Ti2Pd2Co2ZnAl (P-4m2)

This crystal was modelled from Ti2Ir2Co2ZnAl (P-4m2) by replacing Ir by Pd.

The geometry is from r2SCAN (our DFT code, 500 eV cutoff) under symmetry constraints. Single-point runs followed with the hybrid HSE06 (VASP). Values from PBEsol (our DFT code) follow a separate relaxation.

Computing times, on virtual CPUs of a shared AMD EPYC server
Method | k-points | One run
r2SCAN (our DFT code) | 9×9×6 | 92 s on 1 CPU
PBEsol (our DFT code) | 9×9×6 | 57 s on 1 CPU
MS0 (VASP) | 9×9×6 | not given
r2SCAN+rVV10 (our DFT code) | 9×9×6 | 58 s on 1 CPU
HSE06 (VASP) | 8×8×6 | not given
One run is the wall time to compute the 8-atom cell from scratch, at fixed geometry with those k-points, plus any analysis of its bands, orbitals and charges, which differs between methods. HSE06 (VASP) takes its exact exchange from every second k-point along each axis.

The cell's proportions changed by 24% as it relaxed. The properties listed below are for a state with no moment on Co. HSE06 tends to make a metal's bands too wide and its moments too large, so a GGA is often nearer to measurement. The density of states is a broadened average over interpolated bands, and can be 20% or more from the value at the Fermi level itself.

data_Ti2Pd2Co2ZnAl
_symmetry_space_group_name_H-M 'P-4m2'
_symmetry_Int_Tables_number 115
_cell_length_a 3.955
_cell_length_b 3.955
_cell_length_c 6.845
_cell_angle_alpha 90
_cell_angle_beta 90
_cell_angle_gamma 90
loop_
_atom_site_label
_atom_site_fract_x
_atom_site_fract_y
_atom_site_fract_z
Al1 0 0 0.5
Ti1 0 0 0
Ti2 0.5 0.5 0.5
Co1 0 0.5 0.2569
Zn1 0.5 0.5 0
Pd1 0.5 0 0.2504

At 0 K, PBEsol finds no imaginary vibration at the zone centre, though the machine-learned potential SevenNet-0 finds it unstable, with imaginary vibration in a supercell of 64 atoms (down to 27i cm⁻¹).

Formation energy (eV/atom): r2SCAN gives −0.491, PBEsol gives −0.550
Volume per atom (Å³): r2SCAN gives 13.38, PBEsol gives 13.18
Bulk modulus (GPa): r2SCAN gives 183, PBEsol gives 187
Density of states at E_F (states/eV per atom): r2SCAN gives 0.46, HSE06 gives 0.28, PBEsol gives 0.48

It has no band gap in r2SCAN, and the states at the Fermi level are mainly Ti d and Co d. It has none in HSE06 either. The hybrid HSE06 in our DFT code has no result, as its electronic state failed the program's own checks.